Relaxed structures: Hg2Zn3Se4Te

Films of Hg2Zn3Se4Te with (010) faces were cut to different thicknesses. Each has the bulk's composition, and bare surfaces. Indices refer to the conventional cell of the ordered crystal (Cm). On the hexagonal axes of the simpler crystal in which Zn and Hg aren't told apart, (010) is of the type {11-20}. The in-plane lattice was held at the bulk's, and all atoms relaxed.

The (010) surface of Hg2Zn3Se4Te (R3m), 4.2 Å film, relaxed in HSE06:
20
Lattice="17.4981 -0.0019 0 -1.0206 7.2503 0 0 0 15.0898" pbc="T T F"
Se 11.609 0.226 6.197
Te 14.541 3.214 6.192
Se 7.417 4.461 6.184
Se 4.135 1.552 6.461
Se 0.133 6.075 6.498
Zn 13.725 0.92 7.138
Hg 9.739 5.181 7.144
Hg 6.534 2.24 7.247
Zn 16.848 3.895 7.204
Zn 2.337 6.666 7.286
Zn 2.847 3.041 7.804
Hg 6.023 5.865 7.842
Zn 17.359 0.269 7.886
Hg 10.249 1.555 7.946
Zn 13.215 4.545 7.952
Se 0.643 2.45 8.592
Se 3.624 5.177 8.629
Se 7.927 0.836 8.906
Se 11.098 3.851 8.893
Te 14.031 6.84 8.898

The (010) surface of Hg2Zn3Se4Te (R3m), 4.2 Å film, relaxed in PBEsol:
20
Lattice="17.3501 0.0047 0 -1.0092 7.1696 0 0 0 15.0898" pbc="T T F"
Se 11.531 0.238 6.182
Te 14.423 3.188 6.196
Se 7.365 4.411 6.174
Se 4.085 1.528 6.458
Se 0.129 6.005 6.491
Zn 13.611 0.922 7.151
Zn 16.703 3.857 7.217
Hg 9.668 5.131 7.152
Hg 6.473 2.212 7.258
Zn 2.307 6.589 7.297
Zn 2.812 3.004 7.793
Hg 5.968 5.797 7.832
Zn 17.207 0.272 7.873
Hg 10.172 1.547 7.938
Zn 13.107 4.507 7.939
Se 0.633 2.42 8.599
Se 3.581 5.113 8.632
Se 7.869 0.826 8.916
Se 11.026 3.822 8.907
Te 13.919 6.773 8.893

The (010) surface of Hg2Zn3Se4Te (R3m), 4.2 Å film, relaxed in r2SCAN:
20
Lattice="17.4768 0.0062 0 -1.016 7.2175 0 0 0 15.0898" pbc="T T F"
Se 11.62 0.236 6.175
Te 14.521 3.224 6.199
Se 7.425 4.432 6.16
Se 4.118 1.532 6.475
Se 0.129 6.05 6.514
Zn 13.706 0.938 7.137
Zn 16.817 3.891 7.211
Hg 9.741 5.159 7.151
Hg 6.528 2.224 7.265
Zn 2.322 6.631 7.298
Zn 2.83 3.022 7.792
Hg 6.02 5.832 7.825
Zn 17.325 0.283 7.879
Hg 10.249 1.55 7.939
Zn 13.198 4.547 7.952
Se 0.637 2.441 8.576
Se 3.61 5.141 8.615
Se 7.933 0.823 8.929
Se 11.112 3.845 8.915
Te 14.013 6.832 8.89

The (010) surface of Hg2Zn3Se4Te (R3m), 6.3 Å film, relaxed in HSE06:
30
Lattice="17.4981 -0.0019 0 -1.0206 7.2503 0 0 0 17.1796" pbc="T T F"
Se 11.473 0.418 6.208
Te 14.483 3.338 6.242
Se 7.195 4.678 6.217
Se 3.931 1.658 6.483
Se 0.079 6.116 6.498
Zn 13.733 0.936 6.828
Hg 9.649 5.262 6.794
Hg 6.407 2.291 6.869
Zn 16.915 3.846 6.994
Zn 2.361 6.627 7.046
Se 7.908 0.959 8.59
Hg 10.641 1.252 8.59
Se 0.614 2.42 8.59
Zn 3.104 2.703 8.59
Se 11.051 3.922 8.59
Zn 13.531 4.2 8.59
Se 3.614 5.212 8.59
Hg 6.361 5.58 8.59
Te 14.047 6.816 8.59
Zn -0.79 7.136 8.59
Zn 2.361 6.627 10.134
Zn 16.915 3.846 10.186
Hg 6.407 2.291 10.31
Zn 13.733 0.936 10.352
Hg 9.649 5.262 10.386
Se 3.931 1.658 10.696
Se 0.079 6.116 10.681
Te 14.483 3.338 10.938
Se 11.473 0.418 10.971
Se 7.195 4.678 10.962

The (010) surface of Hg2Zn3Se4Te (R3m), 6.3 Å film, relaxed in PBEsol:
30
Lattice="17.3501 0.0047 0 -1.0092 7.1696 0 0 0 17.1796" pbc="T T F"
Se 11.391 0.433 6.201
Se 7.129 4.631 6.215
Te 14.359 3.32 6.261
Se 3.877 1.637 6.498
Se 0.069 6.053 6.511
Hg 9.562 5.217 6.831
Zn 13.613 0.947 6.877
Hg 6.343 2.263 6.921
Zn 16.757 3.818 7.05
Zn 2.323 6.557 7.106
Se 7.878 0.935 8.59
Hg 10.599 1.223 8.59
Se 0.616 2.378 8.59
Zn 3.08 2.661 8.59
Se 10.987 3.882 8.59
Zn 13.437 4.155 8.59
Se 3.592 5.133 8.59
Hg 6.322 5.491 8.59
Te 13.944 6.743 8.59
Zn -0.775 7.051 8.59
Zn 16.757 3.818 10.129
Zn 2.323 6.557 10.074
Zn 13.613 0.947 10.303
Hg 6.343 2.263 10.259
Hg 9.562 5.217 10.349
Se 3.877 1.637 10.682
Se 0.069 6.053 10.669
Te 14.359 3.32 10.919
Se 11.391 0.433 10.979
Se 7.129 4.631 10.964

The (010) surface of Hg2Zn3Se4Te (R3m), 6.3 Å film, relaxed in r2SCAN:
30
Lattice="17.4768 0.0062 0 -1.016 7.2175 0 0 0 17.1796" pbc="T T F"
Se 11.487 0.428 6.185
Se 7.181 4.661 6.197
Te 14.47 3.34 6.25
Se 3.899 1.643 6.498
Se 0.076 6.089 6.512
Zn 13.718 0.954 6.848
Hg 9.633 5.241 6.805
Hg 6.379 2.273 6.896
Zn 16.881 3.847 7.027
Zn 2.339 6.598 7.086
Se 7.936 0.959 8.59
Hg 10.693 1.217 8.59
Se 0.61 2.407 8.59
Zn 3.087 2.695 8.59
Se 11.066 3.909 8.59
Zn 13.527 4.196 8.59
Se 3.61 5.181 8.59
Hg 6.391 5.536 8.59
Te 14.036 6.802 8.59
Zn -0.791 7.108 8.59
Zn 2.339 6.598 10.094
Zn 16.881 3.847 10.153
Zn 13.718 0.954 10.332
Hg 6.379 2.273 10.283
Hg 9.633 5.241 10.375
Se 3.899 1.643 10.682
Se 0.076 6.089 10.668
Te 14.47 3.34 10.929
Se 11.487 0.428 10.995
Se 7.181 4.661 10.982

The (010) surface of Hg2Zn3Se4Te (R3m), 8.4 Å film, relaxed in HSE06:
40
Lattice="17.4981 -0.0019 0 -1.0206 7.2503 0 0 0 19.2694" pbc="T T F"
Se 11.528 0.319 6.059
Te 14.525 3.304 6.149
Se 7.257 4.606 6.093
Se 3.937 1.685 6.511
Se 0.064 6.128 6.532
Zn 13.713 0.952 6.872
Hg 9.658 5.24 6.907
Hg 6.398 2.325 7.032
Zn 16.877 3.877 7.116
Zn 2.297 6.699 7.195
Hg 10.418 1.432 8.127
Hg 6.179 5.768 8.154
Zn 13.438 4.246 8.354
Zn 3.076 2.795 8.51
Zn -0.873 7.217 8.509
Te 13.99 6.835 8.646
Se 7.852 0.995 8.729
Se 0.602 2.469 8.677
Se 11.01 3.939 8.695
Se 3.568 5.281 8.682
Se 7.341 4.621 10.541
Se 11.521 0.314 10.575
Se 4.079 1.656 10.588
Te 14.501 3.21 10.623
Se 0.091 6.094 10.593
Zn -0.363 3.592 10.761
Zn 2.566 6.42 10.76
Zn 13.948 0.621 10.916
Hg 6.69 2.142 11.115
Hg 9.908 5.057 11.142
Zn 2.807 3.074 12.075
Zn 17.387 0.252 12.153
Hg 5.887 5.95 12.238
Hg 10.169 1.615 12.363
Zn 13.202 4.577 12.398
Se 0.574 2.503 12.738
Se 3.427 5.31 12.759
Te 14.015 6.929 13.12
Se 7.768 0.981 13.177
Se 11.018 3.944 13.211

The (010) surface of Hg2Zn3Se4Te (R3m), 8.4 Å film, relaxed in PBEsol:
40
Lattice="17.3501 0.0047 0 -1.0092 7.1696 0 0 0 19.2694" pbc="T T F"
Se 11.447 0.337 6.067
Se 7.187 4.555 6.102
Te 14.402 3.287 6.181
Se 3.885 1.662 6.543
Se 0.053 6.064 6.563
Zn 13.589 0.965 6.924
Hg 9.558 5.203 6.937
Hg 6.333 2.301 7.092
Zn 16.72 3.849 7.176
Zn 2.26 6.628 7.26
Hg 10.375 1.402 8.174
Hg 6.136 5.678 8.194
Zn 13.341 4.209 8.372
Zn 3.048 2.75 8.536
Zn -0.862 7.133 8.535
Se 0.598 2.431 8.692
Se 10.937 3.918 8.711
Se 3.535 5.204 8.7
Te 13.879 6.77 8.664
Se 7.808 0.98 8.76
Se 7.304 4.565 10.509
Se 11.441 0.333 10.558
Se 4.039 1.619 10.569
Te 14.384 3.185 10.605
Se 0.093 6.016 10.578
Zn -0.358 3.548 10.734
Zn 2.544 6.335 10.733
Zn 13.846 0.624 10.897
Hg 6.641 2.093 11.076
Hg 9.871 4.987 11.096
Zn 2.764 3.043 12.009
Zn 17.224 0.264 12.093
Hg 5.828 5.886 12.177
Hg 10.063 1.618 12.333
Zn 13.084 4.55 12.345
Se 0.558 2.479 12.707
Se 3.38 5.246 12.727
Te 13.898 6.872 13.088
Se 7.692 0.97 13.167
Se 10.942 3.922 13.202

The (010) surface of Hg2Zn3Se4Te (R3m), 8.4 Å film, relaxed in r2SCAN:
40
Lattice="17.4768 0.0062 0 -1.016 7.2175 0 0 0 19.2694" pbc="T T F"
Se 11.552 0.303 6.026
Se 7.264 4.561 6.07
Te 14.512 3.3 6.167
Se 3.913 1.678 6.541
Se 0.058 6.104 6.555
Zn 13.695 0.961 6.889
Hg 9.651 5.207 6.944
Hg 6.377 2.308 7.099
Zn 16.845 3.877 7.148
Zn 2.272 6.678 7.234
Hg 10.409 1.44 8.057
Hg 6.164 5.777 8.081
Zn 13.43 4.23 8.366
Zn 3.064 2.788 8.528
Zn -0.874 7.188 8.524
Te 13.979 6.812 8.645
Se 0.599 2.46 8.681
Se 11.022 3.92 8.73
Se 3.559 5.259 8.683
Se 7.87 0.99 8.776
Se 11.53 0.311 10.539
Se 7.362 4.599 10.494
Se 4.067 1.65 10.586
Te 14.487 3.204 10.624
Se 0.091 6.069 10.588
Zn -0.366 3.579 10.746
Zn 2.556 6.397 10.741
Zn 13.938 0.621 10.904
Hg 6.672 2.168 11.189
Hg 9.901 5.049 11.212
Zn 2.78 3.069 12.036
Zn 17.353 0.269 12.122
Hg 5.869 5.917 12.17
Hg 10.159 1.599 12.326
Zn 13.187 4.57 12.381
Se 0.566 2.495 12.714
Se 3.405 5.287 12.729
Te 14.004 6.909 13.103
Se 7.772 0.952 13.2
Se 11.044 3.912 13.244
